Relaxed structures: Al3B2P5

In Al3B2P5, every P atom was replaced by As or Sb. Each began in the structure of Al3B2P5, and the atoms and the lattice relaxed within its symmetry.

Al3B2As5 (Imm2), relaxed in PBEsol:
{"group": "Imm2", "cell": {"a": 3.715, "b": 19.129, "c": 5.281}, "sites": [["Al", "2b", 0, 0.5, 0.0044], ["Al", "4d", 0, 0.1121, 0.9987], ["As", "2a", 0, 0, 0.7885], ["As", "4d", 0, 0.2125, 0.7077], ["As", "4d", 0, 0.3857, 0.7863], ["B", "4d", 0, 0.2914, 0.9859]]}

Al3B2Sb5 (Imm2), relaxed in r2SCAN:
{"group": "Imm2", "cell": {"a": 4.076, "b": 20.852, "c": 5.78}, "sites": [["Al", "2b", 0, 0.5, 0.9949], ["Al", "4d", 0, 0.1112, 0.0006], ["B", "4d", 0, 0.2918, 0.0124], ["Sb", "2a", 0, 0, 0.2156], ["Sb", "4d", 0, 0.2114, 0.2892], ["Sb", "4d", 0, 0.3869, 0.2175]]}

Al3B2Sb5 (Imm2), relaxed in PBEsol:
{"group": "Imm2", "cell": {"a": 4.044, "b": 20.786, "c": 5.748}, "sites": [["Al", "2b", 0, 0.5, 0.9961], ["Al", "4d", 0, 0.112, 0.0018], ["B", "4d", 0, 0.2913, 0.0119], ["Sb", "2a", 0, 0, 0.2127], ["Sb", "4d", 0, 0.2121, 0.2916], ["Sb", "4d", 0, 0.3862, 0.2153]]}

Al3B2As5 (Imm2), held on the lattice of Al3B2P5, relaxed in r2SCAN:
{"group": "Imm2", "cell": {"a": 3.574, "b": 18.402, "c": 5.077}, "sites": [["Al", "2a", 0, 0, 0.0002], ["Al", "4d", 0, 0.388, 0.0037], ["As", "2b", 0, 0.5, 0.2107], ["As", "4d", 0, 0.1139, 0.2132], ["As", "4d", 0, 0.2877, 0.2922], ["B", "4d", 0, 0.2089, 0.0105]]}

Al3B2As5 (Imm2), held on the lattice of Al3B2P5, relaxed in PBEsol:
{"group": "Imm2", "cell": {"a": 3.547, "b": 18.386, "c": 5.055}, "sites": [["Al", "2b", 0, 0.5, 0.9979], ["Al", "4d", 0, 0.113, 0.9943], ["As", "2a", 0, 0, 0.7939], ["As", "4d", 0, 0.2133, 0.705], ["As", "4d", 0, 0.3854, 0.7899], ["B", "4d", 0, 0.2905, 0.99]]}
